Relaxed structures: Hf2RhAu3

A uniaxial stress strained Hf2RhAu3 along [110]. Positive strain is tensile. The atoms and the rest of the lattice relaxed, so that the only stress is the imposed one.

Hf2RhAu3 (P4mm), relaxed in TM (VASP):
{"group": "P4mm", "cell": {"a": 3.473, "c": 8.668}, "sites": [["Au", "1a", 0, 0, 0.6581], ["Au", "1b", 0.5, 0.5, 0.1591], ["Au", "1b", 0.5, 0.5, 0.8287], ["Hf", "1a", 0, 0, 0.9994], ["Hf", "1b", 0.5, 0.5, 0.4817], ["Rh", "1a", 0, 0, 0.3309]]}

Hf2RhAu3 (P4mm), -1% uniaxial strain along [110], relaxed in r2SCAN (our DFT code):
{"group": "Cmm2", "cell": {"a": 4.904, "b": 4.957, "c": 8.726}, "sites": [["Au", "2a", 0, 0, 0.3427], ["Au", "2b", 0, 0.5, 0.1705], ["Au", "2b", 0, 0.5, 0.841], ["Hf", "2a", 0, 0, 0.0002], ["Hf", "2b", 0, 0.5, 0.5194], ["Rh", "2a", 0, 0, 0.6683]]}

Hf2RhAu3 (P4mm), -1% uniaxial strain along [110], relaxed in PBEsol (our DFT code):
{"group": "Cmm2", "cell": {"a": 4.872, "b": 4.925, "c": 8.664}, "sites": [["Au", "2a", 0, 0, 0.3422], ["Au", "2b", 0, 0.5, 0.1713], ["Au", "2b", 0, 0.5, 0.8407], ["Hf", "2a", 0, 0, 0.0006], ["Hf", "2b", 0, 0.5, 0.5188], ["Rh", "2a", 0, 0, 0.6687]]}

Hf2RhAu3 (P4mm), -1% uniaxial strain along [110], relaxed in LDA (VASP):
{"group": "Cmm2", "cell": {"a": 4.836, "b": 4.888, "c": 8.588}, "sites": [["Au", "2a", 0, 0, 0.3422], ["Au", "2b", 0, 0.5, 0.1712], ["Au", "2b", 0, 0.5, 0.8408], ["Hf", "2a", 0, 0, 0.0006], ["Hf", "2b", 0, 0.5, 0.5188], ["Rh", "2a", 0, 0, 0.6684]]}

Hf2RhAu3 (P4mm), -1% uniaxial strain along [110], relaxed in TM (VASP):
{"group": "Cmm2", "cell": {"a": 4.862, "b": 4.914, "c": 8.704}, "sites": [["Au", "2a", 0, 0, 0.3421], ["Au", "2b", 0, 0.5, 0.1712], ["Au", "2b", 0, 0.5, 0.8407], ["Hf", "2a", 0, 0, 0.0009], ["Hf", "2b", 0, 0.5, 0.5185], ["Rh", "2a", 0, 0, 0.6688]]}

Hf2RhAu3 (P4mm), -1% uniaxial strain along [110], relaxed in HSE06 (our DFT code):
{"group": "Cmm2", "cell": {"a": 4.904, "b": 4.957, "c": 8.731}, "sites": [["Au", "2a", 0, 0, 0.3419], ["Au", "2b", 0, 0.5, 0.1704], ["Au", "2b", 0, 0.5, 0.8416], ["Hf", "2a", 0, 0, 0.9996], ["Hf", "2b", 0, 0.5, 0.5208], ["Rh", "2a", 0, 0, 0.6679]]}

Hf2RhAu3 (P4mm), -1% uniaxial strain along [110], relaxed in HISS (our DFT code):
{"group": "Cmm2", "cell": {"a": 4.89, "b": 4.942, "c": 8.729}, "sites": [["Au", "2a", 0, 0, 0.3415], ["Au", "2b", 0, 0.5, 0.1703], ["Au", "2b", 0, 0.5, 0.842], ["Hf", "2a", 0, 0, 0.9995], ["Hf", "2b", 0, 0.5, 0.5211], ["Rh", "2a", 0, 0, 0.6677]]}

Hf2RhAu3 (P4mm), -0.5% uniaxial strain along [110], relaxed in r2SCAN (our DFT code):
{"group": "Cmm2", "cell": {"a": 4.929, "b": 4.955, "c": 8.707}, "sites": [["Au", "2a", 0, 0, 0.3426], ["Au", "2b", 0, 0.5, 0.1706], ["Au", "2b", 0, 0.5, 0.8411], ["Hf", "2a", 0, 0, 0], ["Hf", "2b", 0, 0.5, 0.5193], ["Rh", "2a", 0, 0, 0.6685]]}

Hf2RhAu3 (P4mm), -0.5% uniaxial strain along [110], relaxed in PBEsol (our DFT code):
{"group": "Cmm2", "cell": {"a": 4.897, "b": 4.923, "c": 8.646}, "sites": [["Au", "2a", 0, 0, 0.3421], ["Au", "2b", 0, 0.5, 0.1713], ["Au", "2b", 0, 0.5, 0.8408], ["Hf", "2a", 0, 0, 0.0005], ["Hf", "2b", 0, 0.5, 0.5186], ["Rh", "2a", 0, 0, 0.6688]]}

Hf2RhAu3 (P4mm), -0.5% uniaxial strain along [110], relaxed in LDA (VASP):
{"group": "Cmm2", "cell": {"a": 4.86, "b": 4.886, "c": 8.57}, "sites": [["Au", "2a", 0, 0, 0.3421], ["Au", "2b", 0, 0.5, 0.1713], ["Au", "2b", 0, 0.5, 0.8409], ["Hf", "2a", 0, 0, 0.0004], ["Hf", "2b", 0, 0.5, 0.5187], ["Rh", "2a", 0, 0, 0.6686]]}

Hf2RhAu3 (P4mm), -0.5% uniaxial strain along [110], relaxed in TM (VASP):
{"group": "Cmm2", "cell": {"a": 4.887, "b": 4.912, "c": 8.686}, "sites": [["Au", "2a", 0, 0, 0.342], ["Au", "2b", 0, 0.5, 0.1712], ["Au", "2b", 0, 0.5, 0.8408], ["Hf", "2a", 0, 0, 0.0008], ["Hf", "2b", 0, 0.5, 0.5184], ["Rh", "2a", 0, 0, 0.669]]}

Hf2RhAu3 (P4mm), -0.5% uniaxial strain along [110], relaxed in HSE06 (our DFT code):
{"group": "Cmm2", "cell": {"a": 4.929, "b": 4.955, "c": 8.713}, "sites": [["Au", "2a", 0, 0, 0.3418], ["Au", "2b", 0, 0.5, 0.1705], ["Au", "2b", 0, 0.5, 0.8417], ["Hf", "2a", 0, 0, 0.9993], ["Hf", "2b", 0, 0.5, 0.5206], ["Rh", "2a", 0, 0, 0.6681]]}

Hf2RhAu3 (P4mm), -0.5% uniaxial strain along [110], relaxed in HISS (our DFT code):
{"group": "Cmm2", "cell": {"a": 4.914, "b": 4.94, "c": 8.711}, "sites": [["Au", "2a", 0, 0, 0.3415], ["Au", "2b", 0, 0.5, 0.1704], ["Au", "2b", 0, 0.5, 0.8421], ["Hf", "2a", 0, 0, 0.9992], ["Hf", "2b", 0, 0.5, 0.521], ["Rh", "2a", 0, 0, 0.6679]]}

Hf2RhAu3 (P4mm), +0.5% uniaxial strain along [110], relaxed in r2SCAN (our DFT code):
{"group": "Cmm2", "cell": {"a": 4.952, "b": 4.978, "c": 8.672}, "sites": [["Au", "2a", 0, 0, 0.6576], ["Au", "2b", 0, 0.5, 0.1587], ["Au", "2b", 0, 0.5, 0.8293], ["Hf", "2a", 0, 0, 0.0003], ["Hf", "2b", 0, 0.5, 0.481], ["Rh", "2a", 0, 0, 0.331]]}

Hf2RhAu3 (P4mm), +0.5% uniaxial strain along [110], relaxed in PBEsol (our DFT code):
{"group": "Cmm2", "cell": {"a": 4.92, "b": 4.946, "c": 8.612}, "sites": [["Au", "2a", 0, 0, 0.6581], ["Au", "2b", 0, 0.5, 0.159], ["Au", "2b", 0, 0.5, 0.8285], ["Hf", "2a", 0, 0, 0.9998], ["Hf", "2b", 0, 0.5, 0.4816], ["Rh", "2a", 0, 0, 0.3308]]}

Hf2RhAu3 (P4mm), +0.5% uniaxial strain along [110], relaxed in LDA (VASP):
{"group": "Cmm2", "cell": {"a": 4.883, "b": 4.909, "c": 8.536}, "sites": [["Au", "2a", 0, 0, 0.6581], ["Au", "2b", 0, 0.5, 0.1589], ["Au", "2b", 0, 0.5, 0.8285], ["Hf", "2a", 0, 0, 0.9998], ["Hf", "2b", 0, 0.5, 0.4816], ["Rh", "2a", 0, 0, 0.331]]}

Hf2RhAu3 (P4mm), +0.5% uniaxial strain along [110], relaxed in TM (VASP):
{"group": "Cmm2", "cell": {"a": 4.91, "b": 4.936, "c": 8.651}, "sites": [["Au", "2a", 0, 0, 0.6582], ["Au", "2b", 0, 0.5, 0.159], ["Au", "2b", 0, 0.5, 0.8286], ["Hf", "2a", 0, 0, 0.9995], ["Hf", "2b", 0, 0.5, 0.4818], ["Rh", "2a", 0, 0, 0.3307]]}

Hf2RhAu3 (P4mm), +0.5% uniaxial strain along [110], relaxed in HSE06 (our DFT code):
{"group": "Cmm2", "cell": {"a": 4.952, "b": 4.978, "c": 8.68}, "sites": [["Au", "2a", 0, 0, 0.6583], ["Au", "2b", 0, 0.5, 0.1582], ["Au", "2b", 0, 0.5, 0.8293], ["Hf", "2a", 0, 0, 0.0011], ["Hf", "2b", 0, 0.5, 0.4796], ["Rh", "2a", 0, 0, 0.3313]]}

Hf2RhAu3 (P4mm), +0.5% uniaxial strain along [110], relaxed in HISS (our DFT code):
{"group": "Cmm2", "cell": {"a": 4.937, "b": 4.964, "c": 8.678}, "sites": [["Au", "2a", 0, 0, 0.6587], ["Au", "2b", 0, 0.5, 0.1578], ["Au", "2b", 0, 0.5, 0.8294], ["Hf", "2a", 0, 0, 0.0012], ["Hf", "2b", 0, 0.5, 0.4792], ["Rh", "2a", 0, 0, 0.3315]]}

Hf2RhAu3 (P4mm), +1% uniaxial strain along [110], relaxed in r2SCAN (our DFT code):
{"group": "Cmm2", "cell": {"a": 4.95, "b": 5.003, "c": 8.656}, "sites": [["Au", "2a", 0, 0, 0.6577], ["Au", "2b", 0, 0.5, 0.1586], ["Au", "2b", 0, 0.5, 0.8292], ["Hf", "2a", 0, 0, 0.0004], ["Hf", "2b", 0, 0.5, 0.4811], ["Rh", "2a", 0, 0, 0.3308]]}

Hf2RhAu3 (P4mm), +1% uniaxial strain along [110], relaxed in PBEsol (our DFT code):
{"group": "Cmm2", "cell": {"a": 4.918, "b": 4.971, "c": 8.596}, "sites": [["Au", "2a", 0, 0, 0.6582], ["Au", "2b", 0, 0.5, 0.1589], ["Au", "2b", 0, 0.5, 0.8285], ["Hf", "2a", 0, 0, 0.9999], ["Hf", "2b", 0, 0.5, 0.4817], ["Rh", "2a", 0, 0, 0.3306]]}

Hf2RhAu3 (P4mm), +1% uniaxial strain along [110], relaxed in LDA (VASP):
{"group": "Cmm2", "cell": {"a": 4.881, "b": 4.933, "c": 8.52}, "sites": [["Au", "2a", 0, 0, 0.6582], ["Au", "2b", 0, 0.5, 0.1588], ["Au", "2b", 0, 0.5, 0.8284], ["Hf", "2a", 0, 0, 0], ["Hf", "2b", 0, 0.5, 0.4817], ["Rh", "2a", 0, 0, 0.3309]]}

Hf2RhAu3 (P4mm), +1% uniaxial strain along [110], relaxed in TM (VASP):
{"group": "Cmm2", "cell": {"a": 4.909, "b": 4.961, "c": 8.635}, "sites": [["Au", "2a", 0, 0, 0.6583], ["Au", "2b", 0, 0.5, 0.1589], ["Au", "2b", 0, 0.5, 0.8286], ["Hf", "2a", 0, 0, 0.9996], ["Hf", "2b", 0, 0.5, 0.4819], ["Rh", "2a", 0, 0, 0.3305]]}

Hf2RhAu3 (P4mm), +1% uniaxial strain along [110], relaxed in HSE06 (our DFT code):
{"group": "Cmm2", "cell": {"a": 4.95, "b": 5.003, "c": 8.664}, "sites": [["Au", "2a", 0, 0, 0.6584], ["Au", "2b", 0, 0.5, 0.1581], ["Au", "2b", 0, 0.5, 0.8293], ["Hf", "2a", 0, 0, 0.0013], ["Hf", "2b", 0, 0.5, 0.4797], ["Rh", "2a", 0, 0, 0.3311]]}

Hf2RhAu3 (P4mm), +1% uniaxial strain along [110], relaxed in HISS (our DFT code):
{"group": "Cmm2", "cell": {"a": 4.936, "b": 4.988, "c": 8.662}, "sites": [["Au", "2a", 0, 0, 0.6587], ["Au", "2b", 0, 0.5, 0.1578], ["Au", "2b", 0, 0.5, 0.8293], ["Hf", "2a", 0, 0, 0.0015], ["Hf", "2b", 0, 0.5, 0.4793], ["Rh", "2a", 0, 0, 0.3313]]}

Hf2RhAu3 (P4mm), +1% uniaxial strain along [110], other dimensions held, relaxed in r2SCAN (our DFT code):
{"group": "Cmm2", "cell": {"a": 4.954, "b": 5.003, "c": 8.689}, "sites": [["Au", "2a", 0, 0, 0.6575], ["Au", "2b", 0, 0.5, 0.1586], ["Au", "2b", 0, 0.5, 0.8294], ["Hf", "2a", 0, 0, 0.0004], ["Hf", "2b", 0, 0.5, 0.4809], ["Rh", "2a", 0, 0, 0.3311]]}

Hf2RhAu3 (P4mm), +1% uniaxial strain along [110], other dimensions held, relaxed in PBEsol (our DFT code):
{"group": "Cmm2", "cell": {"a": 4.922, "b": 4.971, "c": 8.628}, "sites": [["Au", "2a", 0, 0, 0.658], ["Au", "2b", 0, 0.5, 0.1589], ["Au", "2b", 0, 0.5, 0.8287], ["Hf", "2a", 0, 0, 0.9999], ["Hf", "2b", 0, 0.5, 0.4815], ["Rh", "2a", 0, 0, 0.3309]]}

Hf2RhAu3 (P4mm), +1% uniaxial strain along [110], other dimensions held, relaxed in LDA (VASP):
{"group": "Cmm2", "cell": {"a": 4.885, "b": 4.933, "c": 8.552}, "sites": [["Au", "2a", 0, 0, 0.658], ["Au", "2b", 0, 0.5, 0.1588], ["Au", "2b", 0, 0.5, 0.8286], ["Hf", "2a", 0, 0, 0.9999], ["Hf", "2b", 0, 0.5, 0.4814], ["Rh", "2a", 0, 0, 0.3311]]}

Hf2RhAu3 (P4mm), +1% uniaxial strain along [110], other dimensions held, relaxed in TM (VASP):
{"group": "Cmm2", "cell": {"a": 4.911, "b": 4.961, "c": 8.667}, "sites": [["Au", "2a", 0, 0, 0.6581], ["Au", "2b", 0, 0.5, 0.159], ["Au", "2b", 0, 0.5, 0.8288], ["Hf", "2a", 0, 0, 0.9996], ["Hf", "2b", 0, 0.5, 0.4817], ["Rh", "2a", 0, 0, 0.3308]]}

Hf2RhAu3 (P4mm), +1% uniaxial strain along [110], other dimensions held, relaxed in HSE06 (our DFT code):
{"group": "Cmm2", "cell": {"a": 4.954, "b": 5.003, "c": 8.696}, "sites": [["Au", "2a", 0, 0, 0.6582], ["Au", "2b", 0, 0.5, 0.1581], ["Au", "2b", 0, 0.5, 0.8295], ["Hf", "2a", 0, 0, 0.0012], ["Hf", "2b", 0, 0.5, 0.4794], ["Rh", "2a", 0, 0, 0.3314]]}

Hf2RhAu3 (P4mm), +1% uniaxial strain along [110], other dimensions held, relaxed in HISS (our DFT code):
{"group": "Cmm2", "cell": {"a": 4.939, "b": 4.988, "c": 8.694}, "sites": [["Au", "2a", 0, 0, 0.6586], ["Au", "2b", 0, 0.5, 0.1577], ["Au", "2b", 0, 0.5, 0.8295], ["Hf", "2a", 0, 0, 0.0014], ["Hf", "2b", 0, 0.5, 0.4791], ["Rh", "2a", 0, 0, 0.3316]]}
